Relaxed structures: CdZn5Se5Te

The amount of Cu in CdZn5Se5Te was varied, by putting it in place of one Zn atom (site 3 of 5) in cells of 36, 24 and 12 atoms. In each cell the atoms and the lattice relaxed.

CdZn5Se5Te (Cm), relaxed in LDA (CP2K):
{"group": "Cm", "cell": {"a": 15.029, "b": 4.044, "c": 9.688, "beta": 105.8}, "sites": [["Cd", "2a", 0.4479, 0, 0.8931], ["Se", "2a", 0.0155, 0.5, 0.1716], ["Se", "2a", 0.0722, 0.5, 0.7503], ["Se", "2a", 0.1823, 0, 0.4883], ["Se", "2a", 0.3394, 0.5, 0.8068], ["Se", "2a", 0.404, 0.5, 0.4358], ["Te", "2a", 0.2341, 0, 0.097], ["Zn", "2a", 0.0574, 0, 0.6062], ["Zn", "2a", 0.1078, 0, 0.2335], ["Zn", "2a", 0.2197, 0.5, 0.9283], ["Zn", "2a", 0.2769, 0.5, 0.5492], ["Zn", "2a", 0.3925, 0, 0.2899]]}

Cu substituting for Zn (site 3 of 5) in CdZn5Se5Te (Cm), 6.67% Cu, relaxed in r2SCAN (our DFT code):
36
Lattice="-7.6379 -6.0941 0.0042 -7.6379 6.0941 0.0042 2.6644 0 -9.4682" pbc="T T T"
Zn -0.912 -2.031 -8.753
Zn -8.525 0.006 -8.76
Zn -0.887 2.025 -8.764
Cd -4.471 4.063 -8.455
Cd -4.448 -4.026 -8.446
Cd -4.448 -0.036 -8.446
Se -3.004 -2.031 -7.565
Se -10.665 0.006 -7.624
Se -3.027 2.026 -7.629
Se -6.737 -4.059 -7.111
Se -6.737 -0.004 -7.111
Se -6.741 4.063 -7.11
Zn -6.895 -2.031 -5.703
Zn 0.717 0.006 -5.721
Zn -6.92 2.026 -5.717
Cu -2.76 -2.031 -5.172
Zn -10.387 0.03 -5.186
Zn -2.749 2.001 -5.19
Se -9.125 -2.031 -4.615
Se -1.485 -0.035 -4.627
Se -9.123 2.066 -4.623
Se -4.989 -2.031 -4.159
Se -12.644 0.007 -4.131
Se -5.007 2.024 -4.136
Zn -5.245 -4.031 -2.769
Zn -5.245 -0.032 -2.769
Zn -5.233 4.063 -2.757
Zn -8.657 -2.031 -2.218
Zn -1.029 0 -2.241
Zn -8.667 2.031 -2.236
Se -7.418 -4.064 -1.609
Se -7.418 0.001 -1.609
Se -7.414 4.063 -1.619
Te -10.961 -2.031 -0.926
Te -3.328 -0.006 -0.938
Te -10.966 2.037 -0.934

Cu substituting for Zn (site 3 of 5) in CdZn5Se5Te (Cm), 6.67% Cu, relaxed in PBEsol (our DFT code):
36
Lattice="-7.5826 -6.0513 0.0047 -7.5826 6.0513 0.0047 2.6457 0 -9.4026" pbc="T T T"
Zn -0.909 -2.017 -8.696
Zn -8.461 0.006 -8.701
Zn -0.879 2.011 -8.705
Cd -4.41 -3.994 -8.389
Cd -4.41 -0.041 -8.389
Cd -4.437 4.034 -8.395
Se -10.59 0.006 -7.571
Se -3.008 2.011 -7.576
Se -2.983 -2.017 -7.498
Se -6.681 -4.03 -7.064
Se -6.681 -0.004 -7.064
Se -6.691 4.034 -7.064
Zn -6.839 -2.017 -5.663
Zn 0.711 0.006 -5.683
Zn -6.872 2.011 -5.678
Zn -2.728 1.985 -5.151
Cu -2.743 -2.017 -5.133
Zn -10.31 0.032 -5.146
Se -9.056 -2.017 -4.585
Se -1.482 -0.045 -4.599
Se -9.065 2.062 -4.595
Se -4.938 -2.017 -4.132
Se -12.553 0.007 -4.101
Se -4.971 2.01 -4.105
Zn -5.207 -4.002 -2.748
Zn -5.207 -0.032 -2.748
Zn -5.197 4.034 -2.735
Zn -8.596 -2.017 -2.201
Zn -1.023 0 -2.226
Zn -8.606 2.017 -2.222
Se -7.365 -4.036 -1.594
Se -7.365 0.001 -1.594
Se -7.363 4.034 -1.601
Te -10.883 -2.017 -0.921
Te -3.305 -0.006 -0.934
Te -10.887 2.023 -0.929

Cu substituting for Zn (site 3 of 5) in CdZn5Se5Te (Cm), 6.67% Cu, relaxed in LDA (CP2K):
36
Lattice="-7.5282 -6.0042 0.0088 -7.5282 6.0042 0.0088 2.6319 0 -9.3326" pbc="T T T"
Zn -0.899 -2.001 -8.633
Zn -8.399 0.007 -8.631
Zn -0.871 1.995 -8.64
Cd -4.379 -3.962 -8.324
Cd -4.379 -0.041 -8.324
Cd -4.405 4.003 -8.328
Se -10.509 0.007 -7.505
Se -2.981 1.995 -7.514
Se -2.955 -2.001 -7.439
Se -6.632 -3.997 -7.006
Se -6.632 -0.005 -7.006
Se -6.642 4.003 -7.005
Zn -6.788 -2.001 -5.615
Zn 0.711 0.008 -5.64
Zn -6.817 1.993 -5.631
Cu -2.722 -2.001 -5.086
Zn -10.234 0.029 -5.097
Zn -2.706 1.972 -5.106
Se -1.465 -0.041 -4.563
Se -8.993 2.042 -4.555
Se -8.987 -2.001 -4.544
Se -4.901 -2.001 -4.099
Se -12.46 0.008 -4.064
Se -4.932 1.994 -4.073
Zn -5.167 -3.971 -2.725
Zn -5.167 -0.031 -2.725
Zn -5.16 4.003 -2.714
Zn -8.534 -2.001 -2.176
Zn -1.012 0.002 -2.207
Zn -8.541 1.999 -2.198
Se -7.308 -4.003 -1.582
Se -7.308 0.001 -1.582
Se -7.308 4.003 -1.589
Te -10.806 -2.001 -0.909
Te -3.278 -0.005 -0.926
Te -10.806 2.007 -0.918

Cu substituting for Zn (site 3 of 5) in CdZn5Se5Te (Cm), 10% Cu, relaxed in r2SCAN (our DFT code):
24
Lattice="-7.6374 -2.0187 0.0028 -0.0038 8.0893 -0.0097 2.6578 4.0546 -9.48" pbc="T T T"
Zn -0.919 6.083 -8.765
Zn -0.893 10.122 -8.78
Cd -4.461 4.088 -8.458
Cd -4.462 8.072 -8.475
Se -3.028 2.035 -7.636
Se -3.009 6.084 -7.58
Se 0.892 6.078 -7.132
Se 0.893 10.111 -7.135
Zn 0.719 4.05 -5.733
Zn 0.718 8.096 -5.705
Zn -2.742 2.031 -5.196
Cu -2.769 6.075 -5.192
Se -1.489 4.085 -4.638
Se -1.5 8.064 -4.637
Se -4.992 6.07 -4.174
Se -5.007 2.027 -4.149
Zn -5.246 -0.018 -2.776
Zn -5.249 4.074 -2.781
Zn -1.029 4.042 -2.255
Zn -1.034 8.094 -2.25
Se 0.223 2.026 -1.614
Se 0.215 6.069 -1.626
Te -3.331 4.043 -0.951
Te -3.332 0.004 -0.941

Cu substituting for Zn (site 3 of 5) in CdZn5Se5Te (Cm), 10% Cu, relaxed in PBEsol (our DFT code):
24
Lattice="-7.5863 -2.0021 0.0025 -0.004 8.0234 -0.0108 2.6393 4.0228 -9.4138" pbc="T T T"
Zn -0.916 6.034 -8.703
Zn -0.887 10.039 -8.719
Cd -4.429 4.06 -8.403
Cd -4.429 8.003 -8.418
Se -3.011 2.02 -7.583
Se -2.99 6.036 -7.513
Se 0.891 6.03 -7.088
Se 0.893 10.028 -7.089
Zn 0.714 4.018 -5.693
Zn 0.713 8.03 -5.663
Zn -2.721 2.015 -5.156
Cu -2.755 6.027 -5.151
Se -1.484 4.063 -4.613
Se -1.495 7.99 -4.611
Se -4.947 6.021 -4.151
Se -4.973 2.012 -4.121
Zn -5.213 -0.018 -2.756
Zn -5.217 4.043 -2.759
Zn -1.025 4.011 -2.243
Zn -1.032 8.029 -2.237
Se 0.22 2.011 -1.6
Se 0.212 6.021 -1.61
Te -3.312 0.003 -0.938
Te -3.31 4.008 -0.95

Cu substituting for Zn (site 3 of 5) in CdZn5Se5Te (Cm), 10% Cu, relaxed in LDA (CP2K):
24
Lattice="-7.532 -1.9871 0.0068 -0.004 7.9634 -0.011 2.6256 3.9932 -9.3446" pbc="T T T"
Zn -0.876 9.964 -8.653
Zn -0.904 5.988 -8.638
Cd -4.397 7.943 -8.356
Cd -4.398 4.03 -8.339
Se -2.984 2.005 -7.523
Se -2.963 5.991 -7.456
Se 0.886 5.985 -7.032
Se 0.89 9.953 -7.034
Zn 0.713 3.987 -5.648
Zn 0.711 7.972 -5.62
Zn -2.699 2 -5.116
Cu -2.737 5.98 -5.107
Se -1.468 4.03 -4.577
Se -1.48 7.932 -4.576
Se -4.932 1.997 -4.088
Se -4.912 5.976 -4.116
Zn -5.173 -0.017 -2.733
Zn -5.177 4.012 -2.736
Zn -1.017 3.981 -2.224
Zn -1.023 7.972 -2.219
Se 0.222 1.997 -1.593
Se 0.212 5.976 -1.605
Te -3.286 0.002 -0.929
Te -3.285 3.978 -0.94

Cu substituting for Zn (site 3 of 5) in CdZn5Se5Te (Cm), 20% Cu, relaxed in r2SCAN (our DFT code):
12
Lattice="0 -4.0499 0 -7.5952 -2.0249 0.0223 2.6719 0 -9.4339" pbc="T T T"
Zn -0.885 -2.025 -8.725
Cd -4.398 -4.05 -8.392
Se -2.975 -2.025 -7.528
Se 0.911 -2.025 -7.084
Zn 0.729 -4.05 -5.684
Cu -2.696 -2.025 -5.139
Se -1.5 -4.05 -4.619
Se -4.937 -2.025 -4.13
Zn -5.205 -4.05 -2.766
Zn -1.028 -4.05 -2.233
Se 0.224 -2.025 -1.618
Te -3.313 -4.05 -0.923

Cu substituting for Zn (site 3 of 5) in CdZn5Se5Te (Cm), 20% Cu, relaxed in PBEsol (our DFT code):
12
Lattice="0 -4.0154 0 -7.5402 -2.0077 0.0201 2.65 0 -9.3665" pbc="T T T"
Zn -0.883 -2.008 -8.66
Cd -4.364 -4.015 -8.336
Se -2.958 -2.008 -7.462
Se 0.908 -2.008 -7.037
Zn 0.72 -4.015 -5.639
Cu -2.681 -2.008 -5.099
Se -1.499 -4.015 -4.593
Se -4.891 -2.008 -4.108
Zn -5.17 -4.015 -2.749
Zn -1.022 -4.015 -2.223
Se 0.222 -2.008 -1.603
Te -3.291 -4.015 -0.921

Cu substituting for Zn (site 3 of 5) in CdZn5Se5Te (Cm), 20% Cu, relaxed in LDA (CP2K):
12
Lattice="0 -3.9847 0 -7.493 -1.9923 0.0244 2.6389 0 -9.3002" pbc="T T T"
Zn -0.873 -1.992 -8.597
Cd -4.338 -3.985 -8.275
Se -2.934 -1.992 -7.408
Se 0.906 -1.992 -6.985
Zn 0.72 -3.985 -5.597
Cu -2.666 -1.992 -5.058
Se -1.479 -3.985 -4.558
Se -4.859 -1.992 -4.075
Zn -5.137 -3.985 -2.726
Zn -1.013 -3.985 -2.205
Se 0.223 -1.992 -1.595
Te -3.268 -3.985 -0.915
